Relaxed structures: Hf3ZrO8

In Hf3ZrO8, one Hf atom in 6 (site 2 of 2) was replaced by Sc or Ti. All runs used one cell of 24 atoms, in which the atoms and the lattice relaxed.

Sc substituting for Hf (site 2 of 2) in Hf3ZrO8 (P-42m), 1 in 6, spin-polarized, relaxed in PBEsol (VASP) (doubtful):
{"group": "I-4m2", "cell": {"a": 7.157, "c": 10.198}, "sites": [["Hf", "2c", 0, 0.5, 0.25], ["Hf", "8g", 0.2498, 0.2498, 0], ["O", "8i", 0, 0.2419, 0.5989], ["O", "8i", 0, 0.2498, 0.8543], ["O", "8i", 0, 0.2524, 0.1015], ["O", "8i", 0, 0.2532, 0.3511], ["Sc", "2d", 0, 0.5, 0.75], ["Zr", "4e", 0, 0, 0.2496]]}

Ti substituting for Hf (site 2 of 2) in Hf3ZrO8 (P-42m), 1 in 6, relaxed in PBEsol (VASP):
{"group": "I-4m2", "cell": {"a": 7.129, "c": 10.116}, "sites": [["Hf", "2c", 0, 0.5, 0.25], ["Hf", "8g", 0.2478, 0.2478, 0.5], ["O", "8i", 0, 0.2152, 0.6052], ["O", "8i", 0, 0.2179, 0.1062], ["O", "8i", 0, 0.2729, 0.3628], ["O", "8i", 0, 0.2843, 0.8569], ["Ti", "2d", 0, 0.5, 0.75], ["Zr", "4e", 0, 0, 0.2519]]}
